Relaxed structures from a DFT study of B on O's site in HfO2 (P21/c)

They can include metastable forms and reference structures, such as a clean host or a free molecule. Learned potentials proposed many of the starting structures, and made any amorphous part.

A periodic cell (BHf48O95, charge -1), relaxed in r2SCAN:
144
Lattice="-4.249 10.3634 -5.2171 -4.249 -10.3634 -5.2171 -6.8419 0 10.4537" pbc="T T T"
Hf -7.604 0.158 -8.878
O -8.751 -1.468 -7.801
O -6.835 -4.251 -7.038
Hf -10.14 -0.198 -6.739
Hf -8.122 -2.849 -6.329
B -7.229 0.063 -6.288
Hf -7.962 2.128 -6.219
O -6.614 -1.375 -6.097
O -6.257 3.335 -6.057
O -4.497 -9.099 -5.355
O -4.525 -3.887 -5.355
O -9.731 1.287 -5.279
O -4.4 1.294 -5.307
O -4.491 6.431 -5.341
O -9.178 -1.338 -5.087
O -7.262 -3.449 -4.471
Hf -5.597 7.97 -4.157
Hf -5.548 -7.551 -4.128
Hf -10.711 -2.362 -4.119
Hf -5.564 -2.378 -4.104
O -7.452 1.986 -4.131
Hf -5.597 2.813 -4.112
Hf -8.405 0.223 -3.789
Hf -8.445 -4.964 -3.691
Hf -3.361 -4.988 -3.678
Hf -3.339 0.234 -3.688
Hf -8.475 5.384 -3.708
Hf -3.352 5.406 -3.704
O -6.689 4.412 -3.461
O -6.749 -6.056 -3.416
O -11.878 -0.867 -3.396
O -6.725 -0.873 -3.415
O -4.95 -9.025 -2.774
O -10.024 -3.855 -2.73
O -4.922 -3.826 -2.733
O -10.045 1.328 -2.697
O -4.927 1.326 -2.729
O -4.937 6.465 -2.727
O -4.432 -6.522 -2.521
O -9.553 -1.345 -2.499
O -4.425 -1.337 -2.504
O -9.541 3.848 -2.482
O -4.433 3.833 -2.492
O -7.699 -4.3 -1.826
O -2.629 -4.346 -1.774
O -7.74 0.806 -1.768
O -12.84 0.864 -1.766
O -2.609 0.872 -1.812
O -7.738 6.032 -1.791
Hf -5.973 -5.446 -1.518
Hf -11.093 -0.212 -1.525
Hf -6.01 -0.212 -1.512
Hf -6.02 4.955 -1.532
Hf -8.883 -2.807 -1.098
Hf -3.794 -2.807 -1.085
Hf -8.886 2.34 -1.107
Hf -3.78 2.378 -1.076
Hf -8.878 7.565 -1.083
O -7.199 -6.88 -0.788
O -12.285 -1.725 -0.798
O -7.162 -1.739 -0.807
O -2.072 -1.726 -0.828
O -7.167 3.428 -0.833
O -2.071 3.482 -0.816
O -7.182 8.649 -0.812
O -10.457 -3.914 -0.119
O -5.359 -3.926 -0.126
O -10.468 1.258 -0.088
O -5.347 1.256 -0.113
O -10.478 6.442 -0.109
O -5.366 6.408 -0.115
O -9.971 -6.423 0.125
O -4.885 -6.424 0.116
O -4.863 -1.254 0.117
O -9.966 -1.249 0.11
O -9.982 3.924 0.126
O -4.865 3.921 0.119
O -8.176 -8.621 0.833
O -8.149 -3.459 0.809
O -13.269 -3.446 0.819
O -3.078 -3.44 0.81
O -8.147 1.722 0.808
O -3.039 1.736 0.802
O -8.171 6.899 0.809
O -13.302 1.737 0.909
Hf -6.413 -7.563 1.099
Hf -11.54 -2.358 1.09
Hf -6.424 -2.38 1.085
Hf -11.556 2.813 1.099
Hf -6.426 2.804 1.086
Hf -9.313 -4.964 1.529
Hf -9.306 0.213 1.521
Hf -4.182 0.22 1.544
Hf -9.335 5.395 1.53
O -7.613 -6.048 1.83
O -7.597 -0.863 1.801
O -2.493 -0.864 1.788
O -12.666 -0.814 1.815
O -12.712 4.335 1.816
O -7.609 4.308 1.802
O -10.893 -3.855 2.494
O -5.787 -3.85 2.493
O -10.897 1.345 2.522
O -5.779 1.337 2.501
O -10.902 6.51 2.507
O -10.409 -6.526 2.743
O -10.355 -1.363 2.713
O -5.302 -1.334 2.732
O -10.411 3.845 2.74
O -5.29 3.848 2.725
O -10.422 9.024 2.733
O -8.586 -4.317 3.435
O -8.587 0.874 3.423
O -3.442 0.876 3.419
O -8.579 6.05 3.419
Hf -11.982 -5.392 3.7
Hf -6.859 -5.407 3.705
Hf -6.861 -0.214 3.703
Hf -11.859 -0.107 3.713
Hf -11.997 4.932 3.724
Hf -6.847 4.976 3.691
Hf -9.755 -2.82 4.134
Hf -4.622 2.362 4.139
Hf -9.758 7.555 4.142
Hf -9.767 -8.002 4.164
Hf -9.72 2.41 4.165
O -8.049 -6.914 4.441
O -8.054 -1.713 4.425
O -8.021 3.479 4.432
O -6.217 1.261 5.107
O -10.839 -6.413 5.332
O -10.933 -1.255 5.312
O -5.742 -1.251 5.345
O -10.85 9.098 5.335
O -10.829 3.944 5.353
O -9.045 -3.45 6.047
O -8.977 1.73 6.053
Hf -7.304 -2.381 6.312
Hf -7.272 2.819 6.324
Hf -5.079 0.226 6.754
O -8.483 -0.87 7.027
O -8.471 4.323 7.036
O -6.643 1.332 7.723
Hf -7.726 -0.216 8.928

A periodic cell (BHf48O95, charge +1), relaxed in r2SCAN:
144
Lattice="-4.249 10.3634 -5.2171 -4.249 -10.3634 -5.2171 -6.8419 0 10.4537" pbc="T T T"
Hf -7.552 0.202 -9.014
O -9.061 1.326 -7.939
O -8.372 -1.09 -7.44
O -6.831 -4.23 -7.034
Hf -10.202 -0.187 -6.643
B -7.48 -0.21 -6.495
Hf -8.1 -2.877 -6.236
Hf -8.058 2.237 -6.229
O -6.287 3.311 -6.096
O -6.561 -1.327 -5.963
O -4.472 -9.105 -5.36
O -4.532 -3.898 -5.34
O -4.493 1.248 -5.342
O -4.505 6.416 -5.338
O -9.769 1.317 -5.249
O -9.215 -1.361 -5.006
O -7.252 -3.477 -4.451
O -7.333 1.802 -4.315
Hf -5.654 7.933 -4.227
Hf -5.544 -7.558 -4.117
Hf -10.749 -2.378 -4.066
Hf -5.564 -2.358 -4.085
Hf -5.581 2.818 -4.13
Hf -8.463 -4.99 -3.67
Hf -3.361 -4.985 -3.675
Hf -8.464 0.196 -3.745
Hf -3.359 0.235 -3.692
Hf -8.501 5.374 -3.699
Hf -3.356 5.422 -3.69
O -6.721 4.372 -3.455
O -6.766 -6.093 -3.387
O -11.898 -0.871 -3.371
O -6.773 -0.895 -3.376
O -10.03 -3.865 -2.714
O -4.932 -3.824 -2.727
O -10.047 1.328 -2.683
O -4.922 1.363 -2.726
O -4.905 6.66 -2.711
O -4.455 -6.54 -2.48
O -9.577 -1.339 -2.452
O -4.455 -1.323 -2.504
O -9.55 3.85 -2.484
O -4.442 3.897 -2.473
O -2.647 -4.361 -1.77
O -7.7 -4.292 -1.826
O -12.861 0.865 -1.76
O -7.728 0.861 -1.8
O -2.612 0.884 -1.824
O -7.728 6.059 -1.818
Hf -6.006 -5.445 -1.505
Hf -11.118 -0.211 -1.498
Hf -6.023 -0.198 -1.504
Hf -6.046 4.946 -1.518
Hf -8.881 -2.807 -1.081
Hf -3.836 -2.82 -1.106
Hf -8.9 2.356 -1.092
Hf -3.78 2.389 -1.067
Hf -8.891 7.561 -1.074
O -7.221 -6.869 -0.756
O -12.304 -1.728 -0.799
O -7.168 -1.712 -0.778
O -2.101 -1.734 -0.849
O -7.175 3.455 -0.807
O -2.077 3.493 -0.781
O -7.199 8.657 -0.77
O -10.456 -3.914 -0.116
O -5.373 -3.948 -0.115
O -5.326 1.246 -0.1
O -10.46 1.263 -0.087
O -10.489 6.449 -0.1
O -5.356 6.379 -0.103
O -4.875 -6.47 0.123
O -10 -6.427 0.134
O -9.977 -1.251 0.13
O -4.84 -1.274 0.135
O -9.975 3.931 0.121
O -4.866 3.889 0.141
O -8.201 -8.628 0.845
O -13.259 -3.473 0.797
O -8.152 -3.46 0.814
O -3.084 -3.468 0.775
O -8.133 1.698 0.794
O -2.989 1.675 0.797
O -8.176 6.873 0.801
O -13.264 1.753 0.872
Hf -6.459 -7.561 1.133
Hf -11.535 -2.389 1.07
Hf -6.428 -2.376 1.1
Hf -11.531 2.822 1.088
Hf -6.422 2.791 1.103
Hf -9.327 -4.959 1.535
Hf -9.297 0.214 1.521
Hf -9.34 5.386 1.536
Hf -4.159 0.202 1.557
O -7.629 -6.037 1.841
O -7.603 -0.876 1.822
O -12.666 -0.846 1.792
O -12.716 4.333 1.803
O -7.617 4.286 1.819
O -2.359 -0.89 1.876
O -5.794 -3.85 2.501
O -10.899 -3.848 2.503
O -10.907 1.331 2.512
O -5.747 1.319 2.5
O -10.908 6.499 2.516
O -10.43 -6.517 2.744
O -10.384 -1.354 2.736
O -5.289 -1.332 2.742
O -10.421 3.834 2.736
O -5.298 3.844 2.74
O -10.444 9.024 2.757
O -8.598 -4.316 3.443
O -8.595 0.877 3.421
O -3.43 0.894 3.42
O -8.578 6.055 3.411
Hf -11.987 -5.388 3.714
Hf -6.872 -5.386 3.712
Hf -11.843 -0.183 3.65
Hf -6.872 -0.221 3.714
Hf -12.012 4.925 3.708
Hf -6.863 4.965 3.701
Hf -9.763 -7.973 4.137
Hf -9.764 7.535 4.138
Hf -9.758 -2.826 4.16
Hf -9.751 2.396 4.159
Hf -4.647 2.367 4.155
O -8.04 -6.908 4.426
O -8.061 -1.716 4.439
O -8.057 3.478 4.438
O -6.238 1.262 5.103
O -10.92 -1.274 5.317
O -10.842 -6.427 5.355
O -5.753 -1.252 5.357
O -10.862 3.934 5.355
O -10.88 9.079 5.388
O -9.033 1.735 6.04
O -9.054 -3.452 6.062
Hf -7.312 -2.382 6.326
Hf -7.307 2.82 6.321
Hf -5.105 0.22 6.764
O -8.496 -0.86 7.025
O -8.501 4.319 7.051
O -6.665 1.336 7.717
Hf -7.752 -0.209 8.912

A periodic cell (BHf48O95, charge +3), relaxed in r2SCAN:
144
Lattice="-4.249 10.3634 -5.2171 -4.249 -10.3634 -5.2171 -6.8419 0 10.4537" pbc="T T T"
Hf -7.628 0.126 -8.896
O -9.08 1.304 -7.869
O -8.661 -1.318 -7.705
O -6.88 -4.308 -7.045
Hf -10.288 -0.24 -6.727
O -6.176 2.982 -6.666
Hf -8.06 -2.826 -6.296
Hf -8.183 2.402 -6.296
O -6.371 -1.681 -5.998
O -4.475 6.42 -5.365
O -4.333 -9.099 -5.3
O -4.499 -3.934 -5.345
O -9.641 1.235 -5.304
O -4.483 1.178 -5.26
O -9.129 -1.267 -5.1
O -7.261 1.685 -4.547
O -7.294 -3.475 -4.427
O -7.3 6.906 -4.417
Hf -5.592 7.97 -4.153
Hf -5.552 -7.544 -4.142
Hf -10.691 -2.366 -4.12
Hf -5.584 -2.393 -4.112
Hf -5.537 2.688 -4.094
Hf -8.479 -4.974 -3.708
Hf -3.341 -4.963 -3.727
Hf -8.466 0.197 -3.685
Hf -3.331 0.182 -3.667
Hf -8.453 5.38 -3.708
Hf -3.38 5.394 -3.718
O -6.73 4.263 -3.54
O -6.748 -6.056 -3.433
O -11.872 -0.854 -3.384
O -6.747 -0.875 -3.405
O -10.036 -3.843 -2.729
O -4.902 -3.844 -2.724
O -10.042 1.334 -2.691
O -4.909 1.329 -2.691
O -4.933 6.515 -2.746
O -4.458 -6.517 -2.525
O -9.55 -1.321 -2.491
O -4.433 -1.336 -2.484
O -9.551 3.84 -2.532
O -4.428 3.826 -2.515
O -7.729 -4.308 -1.817
O -7.697 0.892 -1.839
O -2.584 0.863 -1.792
O -7.717 6.027 -1.836
O -2.642 -4.449 -1.747
O -12.872 0.877 -1.701
Hf -5.998 4.952 -1.557
Hf -6.034 -5.386 -1.549
Hf -11.134 -0.199 -1.504
Hf -6 -0.234 -1.509
Hf -8.901 -2.802 -1.093
Hf -3.782 -2.827 -1.087
Hf -8.879 2.378 -1.103
Hf -3.762 2.37 -1.067
Hf -8.901 7.549 -1.099
O -7.173 -6.912 -0.799
O -2.047 -1.76 -0.845
O -12.303 -1.706 -0.774
O -7.181 -1.722 -0.801
O -7.163 3.448 -0.846
O -2.029 3.45 -0.804
O -7.189 8.632 -0.805
O -5.357 -3.952 -0.115
O -10.473 -3.912 -0.116
O -5.324 1.242 -0.101
O -5.365 6.418 -0.131
O -10.47 6.458 -0.121
O -10.493 1.278 -0.028
O -4.839 -6.474 0.072
O -9.995 -6.426 0.105
O -9.984 -1.254 0.112
O -4.855 -1.282 0.118
O -4.857 3.913 0.098
O -9.94 3.97 0.054
O -8.188 -8.634 0.835
O -13.277 -3.459 0.819
O -8.156 -3.454 0.807
O -8.147 1.717 0.781
O -2.989 1.698 0.811
O -8.153 6.923 0.792
Hf -11.46 2.933 1.032
Hf -6.471 -7.566 1.101
Hf -11.56 -2.381 1.084
Hf -6.422 -2.396 1.076
Hf -6.426 2.805 1.072
Hf -9.335 -4.945 1.51
Hf -9.27 0.173 1.492
Hf -4.215 0.212 1.525
O -13.297 1.905 1.464
Hf -9.285 5.421 1.509
O -12.6 4.504 1.661
O -7.632 -6.053 1.809
O -7.601 -0.851 1.773
O -2.485 -0.874 1.803
O -7.59 4.322 1.782
O -12.739 -0.863 1.866
O -5.787 -3.862 2.491
O -10.898 -3.832 2.499
O -5.798 1.334 2.495
O -10.894 6.514 2.506
O -10.438 -6.502 2.702
O -10.409 -1.306 2.73
O -5.328 -1.332 2.729
O -11.293 1.48 2.682
O -10.347 3.844 2.673
O -5.296 3.842 2.718
O -10.407 9.027 2.735
B -12.832 1.789 2.889
O -8.595 -4.329 3.431
O -8.722 0.872 3.37
O -3.479 0.87 3.417
O -8.573 6.067 3.402
Hf -11.936 5.011 3.6
Hf -12.011 -5.368 3.687
Hf -6.863 -5.38 3.667
Hf -6.878 -0.199 3.696
Hf -6.863 4.971 3.685
Hf -11.926 -0.333 3.776
Hf -9.816 -7.91 4.052
Hf -4.66 2.379 4.134
Hf -9.748 7.553 4.143
Hf -9.746 -2.82 4.152
Hf -9.783 2.396 4.192
O -8.054 -6.952 4.424
O -8.049 -1.704 4.405
O -8.079 3.478 4.415
O -6.251 1.267 5.094
O -10.81 -6.437 5.327
O -5.735 -1.234 5.329
O -11.008 3.893 5.283
O -10.859 9.101 5.35
O -10.837 -1.309 5.369
O -9.04 1.738 6.04
O -9.047 -3.401 6.058
Hf -7.292 -2.365 6.295
Hf -7.317 2.821 6.288
Hf -5.093 0.209 6.761
O -8.44 -0.847 7.03
O -8.506 4.318 7.015
O -6.656 1.356 7.717
Hf -7.714 -0.224 8.924

A periodic cell (BHf48O95, charge -2, atomic moments summing to 0.7 μB), relaxed in r2SCAN:
144
Lattice="-4.249 10.3634 -5.2171 -4.249 -10.3634 -5.2171 -6.8419 0 10.4537" pbc="T T T"
Hf -7.593 0.212 -8.844
O -8.703 -1.433 -7.764
O -6.898 -4.41 -6.998
Hf -10.121 -0.163 -6.741
B -7.268 0.4 -6.466
Hf -8.002 -2.831 -6.314
Hf -8.11 2.377 -6.244
O -6.15 -1.993 -6.117
O -6.308 3.415 -6.039
O -4.498 -9.102 -5.351
O -4.458 -3.977 -5.317
O -9.775 1.327 -5.278
O -4.463 1.273 -5.303
O -4.49 6.427 -5.338
O -9.122 -1.307 -5.118
O -7.308 -3.45 -4.387
O -7.474 2.032 -4.169
Hf -5.59 -7.544 -4.148
Hf -10.68 -2.354 -4.141
Hf -5.556 -2.413 -4.148
Hf -5.611 2.816 -4.129
Hf -5.578 7.982 -4.136
Hf -8.353 0.248 -3.86
Hf -8.486 -4.967 -3.693
Hf -3.351 -4.985 -3.682
Hf -3.353 0.213 -3.691
Hf -8.476 5.412 -3.685
Hf -3.358 5.381 -3.698
O -6.693 -0.861 -3.468
O -6.771 -6.041 -3.422
O -11.869 -0.866 -3.405
O -6.699 4.427 -3.448
O -5.052 -8.986 -2.799
O -10.052 -3.853 -2.723
O -4.92 -3.85 -2.724
O -10.047 1.331 -2.699
O -4.936 1.325 -2.729
O -4.915 6.489 -2.728
O -4.46 -6.498 -2.508
O -9.541 -1.342 -2.523
O -4.423 -1.341 -2.485
O -4.449 3.821 -2.504
O -9.549 3.853 -2.473
O -7.742 -4.311 -1.801
O -2.616 -4.327 -1.784
O -7.728 0.817 -1.812
O -12.837 0.856 -1.772
O -2.618 0.857 -1.8
O -7.733 6.048 -1.779
Hf -6.022 -5.396 -1.521
Hf -11.088 -0.216 -1.537
Hf -6.012 -0.222 -1.528
Hf -6.003 4.974 -1.531
Hf -8.909 -2.798 -1.098
Hf -3.791 -2.805 -1.082
Hf -8.886 2.333 -1.116
Hf -3.8 2.361 -1.091
Hf -8.871 7.581 -1.07
O -7.211 -6.878 -0.79
O -12.281 -1.733 -0.793
O -7.175 -1.739 -0.818
O -2.069 -1.728 -0.816
O -7.173 3.44 -0.836
O -2.068 3.436 -0.84
O -7.167 8.666 -0.805
O -10.472 -3.919 -0.107
O -5.37 -3.903 -0.12
O -5.369 1.249 -0.121
O -10.472 1.254 -0.094
O -10.463 6.442 -0.103
O -5.351 6.423 -0.116
O -9.99 -6.428 0.124
O -4.937 -6.375 0.136
O -9.972 -1.252 0.099
O -4.872 -1.251 0.125
O -9.982 3.923 0.131
O -4.876 3.918 0.113
O -8.201 -8.607 0.846
O -8.165 -3.454 0.812
O -3.074 -3.43 0.82
O -8.157 1.712 0.799
O -3.077 1.74 0.796
O -8.157 6.906 0.819
O -13.283 -3.441 0.856
O -13.29 1.745 0.881
Hf -6.445 -7.558 1.124
Hf -11.547 -2.36 1.112
Hf -6.438 -2.373 1.086
Hf -11.547 2.799 1.11
Hf -6.442 2.795 1.077
Hf -9.334 -4.963 1.536
Hf -9.342 0.205 1.538
Hf -4.191 0.215 1.548
Hf -9.334 5.399 1.533
O -7.628 -6.035 1.836
O -7.604 -0.859 1.8
O -2.482 -0.858 1.8
O -12.672 -0.807 1.807
O -12.711 4.321 1.818
O -7.614 4.308 1.801
O -10.918 -3.878 2.511
O -5.791 -3.839 2.503
O -10.904 1.324 2.529
O -5.789 1.333 2.494
O -10.897 6.513 2.511
O -10.408 -6.539 2.74
O -10.338 -1.399 2.688
O -5.303 -1.334 2.735
O -10.411 3.838 2.742
O -5.311 3.84 2.728
O -10.413 9.023 2.744
O -8.592 -4.315 3.437
O -8.585 0.864 3.422
O -3.461 0.871 3.426
O -8.596 6.04 3.438
Hf -11.976 -5.419 3.703
Hf -6.867 -5.401 3.714
Hf -6.868 -0.222 3.7
Hf -11.991 4.946 3.72
Hf -6.87 4.963 3.702
Hf -12.004 -0.221 3.771
Hf -9.77 -2.817 4.14
Hf -4.633 2.361 4.136
Hf -9.764 -8.008 4.167
Hf -9.766 2.363 4.156
Hf -9.759 7.565 4.163
O -8.043 -6.914 4.436
O -8.042 -1.73 4.421
O -8.041 3.45 4.417
O -6.223 1.252 5.103
O -10.841 -6.452 5.343
O -10.84 3.928 5.345
O -10.825 -1.265 5.367
O -5.736 -1.253 5.352
O -10.852 9.096 5.351
O -9 1.713 6.043
O -9.019 -3.46 6.053
Hf -7.306 -2.379 6.318
Hf -7.288 2.801 6.31
Hf -5.081 0.218 6.758
O -8.467 -0.866 7.037
O -8.465 4.309 7.014
O -6.648 1.325 7.722
Hf -7.727 -0.22 8.943

A periodic cell (BHf48O95, atomic moments summing to 0.7 μB), relaxed in r2SCAN:
144
Lattice="-4.249 10.3634 -5.2171 -4.249 -10.3634 -5.2171 -6.8419 0 10.4537" pbc="T T T"
Hf -7.595 0.154 -8.92
O -9.123 1.319 -7.943
O -8.734 -1.428 -7.765
O -6.843 -4.231 -7.03
Hf -10.193 -0.202 -6.716
Hf -8.143 -2.849 -6.311
B -7.239 0.046 -6.293
Hf -8.036 2.239 -6.208
O -6.636 -1.3 -6.054
O -6.285 3.35 -6.054
O -4.503 -9.107 -5.336
O -4.536 -3.893 -5.34
O -9.758 1.298 -5.271
O -4.447 1.276 -5.323
O -4.501 6.434 -5.332
O -9.205 -1.335 -5.075
O -7.271 -3.436 -4.466
O -7.327 6.917 -4.398
O -7.398 1.91 -4.214
Hf -5.561 -7.56 -4.112
Hf -10.735 -2.371 -4.104
Hf -5.569 -2.378 -4.08
Hf -5.586 2.821 -4.111
Hf -5.606 7.976 -4.14
Hf -8.45 0.214 -3.772
Hf -8.456 -4.961 -3.685
Hf -3.37 -4.982 -3.673
Hf -3.359 0.228 -3.685
Hf -8.484 5.387 -3.69
Hf -3.363 5.408 -3.693
O -6.75 -6.05 -3.412
O -11.893 -0.866 -3.39
O -6.745 -0.869 -3.41
O -6.718 4.378 -3.439
O -10.036 -3.854 -2.721
O -4.934 -3.83 -2.718
O -10.051 1.328 -2.701
O -4.93 1.335 -2.725
O -4.949 6.483 -2.717
O -4.452 -6.54 -2.486
O -9.566 -1.339 -2.492
O -4.44 -1.337 -2.494
O -9.559 3.847 -2.475
O -4.438 3.845 -2.481
O -7.709 -4.294 -1.821
O -2.64 -4.343 -1.773
O -7.747 0.83 -1.785
O -12.858 0.864 -1.762
O -2.621 0.872 -1.809
O -7.748 6.038 -1.788
Hf -6.001 -5.433 -1.508
Hf -11.112 -0.211 -1.517
Hf -6.026 -0.207 -1.511
Hf -6.034 4.95 -1.522
Hf -8.898 -2.803 -1.089
Hf -3.801 -2.807 -1.068
Hf -8.903 2.348 -1.094
Hf -3.789 2.378 -1.068
Hf -8.903 7.562 -1.076
O -7.215 -6.877 -0.777
O -12.299 -1.726 -0.794
O -7.177 -1.73 -0.8
O -2.08 -1.724 -0.812
O -7.183 3.436 -0.815
O -2.076 3.477 -0.796
O -7.202 8.648 -0.802
O -10.471 -3.918 -0.112
O -5.367 -3.935 -0.111
O -10.477 1.259 -0.09
O -5.353 1.257 -0.106
O -10.495 6.439 -0.1
O -5.376 6.411 -0.109
O -9.993 -6.427 0.134
O -4.883 -6.447 0.126
O -9.98 -1.252 0.116
O -4.873 -1.256 0.125
O -9.996 3.922 0.133
O -4.872 3.923 0.128
O -8.202 -8.618 0.843
O -13.278 -3.453 0.819
O -8.163 -3.458 0.814
O -8.151 1.721 0.81
O -3.037 1.726 0.815
O -8.188 6.895 0.815
O -13.299 1.723 0.897
Hf -6.453 -7.56 1.116
Hf -11.545 -2.38 1.085
Hf -6.438 -2.379 1.093
Hf -11.569 2.816 1.102
Hf -6.434 2.808 1.094
Hf -9.332 -4.963 1.537
Hf -9.305 0.216 1.51
Hf -4.205 0.217 1.549
Hf -9.347 5.392 1.537
O -7.631 -6.041 1.836
O -7.608 -0.864 1.809
O -2.496 -0.859 1.807
O -12.679 -0.84 1.821
O -12.731 4.329 1.822
O -7.622 4.305 1.813
O -10.907 -3.854 2.507
O -5.8 -3.85 2.504
O -10.901 1.337 2.511
O -5.791 1.338 2.509
O -10.917 6.506 2.516
O -10.365 -1.364 2.714
O -5.312 -1.334 2.739
O -10.427 3.841 2.745
O -5.298 3.851 2.732
O -10.44 9.023 2.74
O -10.427 -6.522 2.754
O -8.602 -4.319 3.442
O -8.604 0.867 3.428
O -3.456 0.881 3.427
O -8.594 6.046 3.425
Hf -11.997 -5.39 3.714
Hf -6.876 -5.403 3.713
Hf -6.873 -0.217 3.71
Hf -11.818 -0.144 3.674
Hf -12.007 4.94 3.727
Hf -6.863 4.973 3.697
Hf -9.764 -2.83 4.147
Hf -4.647 2.366 4.148
Hf -9.768 7.549 4.143
Hf -9.778 -7.996 4.165
Hf -9.737 2.404 4.164
O -8.061 -6.912 4.446
O -8.069 -1.715 4.434
O -8.04 3.474 4.439
O -6.239 1.26 5.116
O -10.943 -1.268 5.311
O -10.856 9.098 5.344
O -10.855 -6.423 5.355
O -5.758 -1.254 5.353
O -10.845 3.941 5.356
O -9.055 -3.457 6.052
O -9.012 1.73 6.054
Hf -7.316 -2.383 6.319
Hf -7.297 2.818 6.332
Hf -5.098 0.222 6.761
O -8.501 -0.873 7.034
O -8.491 4.32 7.052
O -6.664 1.334 7.733
Hf -7.746 -0.215 8.93

A periodic cell (BHf48O95, charge +2, atomic moments summing to 0.6 μB), relaxed in r2SCAN:
144
Lattice="-4.249 10.3634 -5.2171 -4.249 -10.3634 -5.2171 -6.8419 0 10.4537" pbc="T T T"
Hf -7.569 0.215 -9.033
O -9.028 1.353 -7.934
O -8.369 -1.084 -7.424
O -6.849 -4.259 -7.014
Hf -10.271 -0.197 -6.658
B -7.402 -0.322 -6.558
Hf -8.107 -2.901 -6.231
Hf -8.076 2.345 -6.245
O -6.286 3.321 -6.109
O -6.532 -1.369 -6.001
O -4.472 -9.103 -5.361
O -4.521 -3.898 -5.335
O -9.686 1.277 -5.279
O -4.481 1.254 -5.349
O -4.501 6.423 -5.337
O -9.108 3.887 -5.103
O -9.181 -1.318 -5.025
O -7.258 -3.462 -4.44
O -7.316 1.761 -4.367
Hf -5.654 7.923 -4.234
Hf -5.55 -7.55 -4.123
Hf -10.727 -2.376 -4.07
Hf -5.551 -2.368 -4.076
Hf -5.572 2.802 -4.135
Hf -8.463 -4.985 -3.665
Hf -3.355 -4.97 -3.687
Hf -8.469 0.203 -3.686
Hf -3.349 0.23 -3.698
Hf -8.493 5.372 -3.685
Hf -3.355 5.416 -3.689
O -6.747 -6.064 -3.405
O -11.881 -0.867 -3.377
O -6.756 -0.887 -3.385
O -6.728 4.343 -3.45
O -10.027 -3.852 -2.706
O -4.932 -3.826 -2.717
O -10.039 1.333 -2.694
O -4.917 1.351 -2.73
O -4.915 6.65 -2.704
O -4.447 -6.505 -2.478
O -9.561 -1.331 -2.454
O -4.438 -1.328 -2.501
O -9.544 3.847 -2.486
O -4.44 3.884 -2.484
O -7.714 -4.3 -1.807
O -2.634 -4.348 -1.781
O -12.854 0.868 -1.759
O -7.722 0.863 -1.793
O -2.616 0.875 -1.816
O -7.723 6.052 -1.813
Hf -6.02 -5.42 -1.509
Hf -11.118 -0.21 -1.494
Hf -6.008 -0.205 -1.503
Hf -6.036 4.942 -1.52
Hf -8.889 -2.799 -1.066
Hf -3.824 -2.822 -1.103
Hf -8.899 2.366 -1.078
Hf -3.779 2.387 -1.073
Hf -8.902 7.552 -1.069
O -7.194 -6.899 -0.779
O -12.304 -1.72 -0.785
O -7.16 -1.721 -0.786
O -2.091 -1.737 -0.849
O -7.171 3.451 -0.809
O -2.063 3.473 -0.795
O -7.188 8.647 -0.776
O -5.368 -3.951 -0.107
O -10.466 -3.918 -0.101
O -5.323 1.246 -0.1
O -10.461 1.265 -0.088
O -10.476 6.439 -0.1
O -5.363 6.392 -0.094
O -9.984 -6.432 0.131
O -9.979 -1.251 0.138
O -4.836 -1.268 0.131
O -9.971 3.929 0.125
O -4.858 3.909 0.131
O -8.178 -8.639 0.833
O -8.151 -3.453 0.824
O -3.082 -3.475 0.781
O -13.277 -3.449 0.824
O -8.133 1.721 0.808
O -2.994 1.692 0.806
O -8.166 6.891 0.814
O -13.268 1.755 0.876
Hf -6.461 -7.563 1.12
Hf -11.541 -2.386 1.085
Hf -6.428 -2.375 1.1
Hf -11.536 2.833 1.095
Hf -6.42 2.804 1.098
Hf -9.327 -4.959 1.535
Hf -9.286 0.222 1.513
Hf -4.173 0.205 1.541
Hf -9.328 5.393 1.539
O -7.617 -6.042 1.823
O -7.589 -0.862 1.815
O -12.666 -0.818 1.805
O -12.716 4.339 1.802
O -7.604 4.306 1.816
O -2.35 -0.879 1.864
O -10.899 -3.843 2.515
O -5.787 -3.849 2.506
O -10.898 1.336 2.511
O -5.748 1.325 2.497
O -10.906 6.506 2.515
O -10.423 -6.512 2.743
O -10.367 -1.345 2.734
O -5.274 -1.335 2.738
O -10.414 3.841 2.736
O -5.291 3.849 2.738
O -10.435 9.025 2.757
O -8.589 -4.328 3.439
O -8.59 0.869 3.427
O -3.447 0.879 3.425
O -8.584 6.053 3.428
Hf -11.983 -5.388 3.714
Hf -6.862 -5.396 3.709
Hf -11.794 -0.178 3.653
Hf -6.859 -0.218 3.71
Hf -11.994 4.942 3.699
Hf -6.863 4.973 3.705
Hf -9.758 -7.966 4.135
Hf -9.758 7.541 4.144
Hf -9.737 -2.836 4.154
Hf -9.735 2.4 4.155
Hf -4.657 2.376 4.153
O -8.035 -6.908 4.43
O -8.045 -1.721 4.428
O -8.041 3.473 4.434
O -6.23 1.262 5.112
O -10.909 -1.27 5.313
O -10.842 -6.424 5.353
O -5.737 -1.254 5.355
O -10.863 3.933 5.35
O -10.88 9.087 5.39
O -9.03 1.74 6.045
O -9.038 -3.451 6.052
Hf -7.301 -2.381 6.319
Hf -7.304 2.82 6.322
Hf -5.095 0.218 6.765
O -8.485 -0.861 7.021
O -8.492 4.331 7.044
O -6.66 1.34 7.721
Hf -7.749 -0.207 8.908
